Crystal record: YInSe3 (R3c)

The starting structure is a calculated one from the Alexandria database (agm003144890).

Structure relaxed by r2SCAN in our DFT code. Also run on that structure: the hybrid HSE06 (our DFT code). Relaxed separately: PBEsol (our DFT code) and the machine-learned potential SevenNet-0.

Computing times, on virtual CPUs of a shared AMD EPYC server
Method | k-points | One run
r2SCAN (our DFT code) | 5×5×5 | 97 s on 1 CPU
PBEsol (our DFT code) | 5×5×5 | 54 s on 1 CPU
r2SCAN+D3(BJ) (our DFT code) | 5×5×5 | 47 s on 1 CPU
DD-RSH-CAM (VASP) | 3×3×3 | not given
HSE06 (our DFT code) | 3×3×3 | 41 s on 2 CPUs
SevenNet-0 | n/a | under 1 s on 1 CPU
One run is the wall time to compute the 10-atom cell from scratch, at fixed geometry with those k-points, plus any analysis of its bands, orbitals and charges, which differs between methods. One run of DD-RSH-CAM (VASP) leaves out the run for its permittivity.

The crystal is trigonal (R3c). Its primitive cell in fractional coordinates:
a, b, c = 7.529, 7.529, 7.529 Å; α, β, γ = 56.18°, 56.18°, 56.18°
Se 0.0899 0.412 0.6944
Se 0.412 0.6944 0.0899
Se 0.6944 0.0899 0.412
Se 0.1945 0.912 0.5899
Se 0.5899 0.1945 0.912
Se 0.912 0.5899 0.1945
Y 0.9995 0.9995 0.9995
Y 0.4995 0.4995 0.4995
In 0.7955 0.7955 0.7955
In 0.2955 0.2955 0.2955

Y has 6 Se at 2.84 to 2.87 Å; In has 6 Se at 2.70 to 2.90 Å.

Band gap (eV): r2SCAN gives 1.43, HSE06 gives 1.73, PBEsol gives 1.15
Formation energy (eV/atom): r2SCAN gives −1.381, PBEsol gives −1.131, SevenNet-0 gives −1.141
Volume per atom (Å³): r2SCAN gives 27.51, PBEsol gives 26.87, SevenNet-0 gives 28.26
Mean static permittivity: r2SCAN gives 21.0
Bulk modulus (GPa): PBEsol gives 62, SevenNet-0 gives 53
Harmonic-mean electron mass (m_e): r2SCAN gives 0.300, PBEsol gives 0.241
Harmonic-mean hole mass (m_e): r2SCAN gives 0.75, PBEsol gives 1.17
Long-wavelength refractive index: r2SCAN gives 2.89
Shear modulus (GPa): PBEsol gives 15, SevenNet-0 gives 13

In r2SCAN the valence edge is mainly Se p; the conduction edge is mainly Se p and In s.

At 0 K, r2SCAN finds no imaginary vibration at the zone centre.